Orthorhombic Pt2Cu5Ge from first principles

The starting structure is a calculated one from the Alexandria database (agm005980502).

Structure relaxed by r2SCAN in our DFT code. Also run on that structure: the hybrid HSE06 (our DFT code). Relaxed separately: PBEsol (our DFT code) and the machine-learned potential PET-OMat-S.

Computing times, on virtual CPUs of a shared AMD EPYC server
Method | k-points | One run
r2SCAN (our DFT code) | 6×3×9 | 1.8 min on 1 CPU
r2SCAN (VASP) | 6×3×9 | not given
PBEsol (our DFT code) | 6×3×9 | 72 s on 1 CPU
r2SCAN+rVV10+SOC (our DFT code) | 6×3×9 | 2.7 min on 6 CPUs
HSE06 (our DFT code) | 6×3×9 | 2.2 min on 12 CPUs
HSEsol (our DFT code) | 6×3×9 | 44 s on 12 CPUs
PET-OMat-S | n/a | under 1 s on 1 CPU
One run is the wall time to compute the 16-atom cell from scratch, at fixed geometry with those k-points, plus any analysis of its bands, orbitals and charges, which differs between methods.

HSE06 tends to make a metal's bands too wide and its moments too large, so a GGA is often nearer to measurement. The density of states is a broadened average over interpolated bands, and can be 20% or more from the value at the Fermi level itself.

Orthorhombic, Pbam (No. 55), with a = 5.293 Å, b = 10.552 Å, c = 3.693 Å
Cu 2b (0, 0, 1/2), 4g (0.220, 0.1327, 0), 4h (0.472, 0.2516, 1/2)
Ge 2d (0, 1/2, 1/2)
Pt 4g (0.226, 0.3803, 0)

Property | r2SCAN | HSE06 | PBEsol | PET-OMat-S
Formation energy (eV/atom) | −0.186 | n/a | −0.189 | −0.185
Volume per atom (Å³) | 12.89 | n/a | 12.71 | 13.26
Bulk modulus (GPa) | n/a | n/a | 189 | 160
Density of states within 0.4 eV of E_F (states/eV per atom) | 0.33 | 0.26 | 0.34 | n/a
Shear modulus (GPa) | n/a | n/a | 52 | 52
Debye temperature from elasticity (K) | n/a | n/a | 292 | 291
Highest phonon at Γ (cm⁻¹) | n/a | n/a | 233 | 219

It has no band gap in r2SCAN. It has none in HSE06 or HSEsol either.

At 0 K, PBEsol finds no imaginary vibration at the zone centre.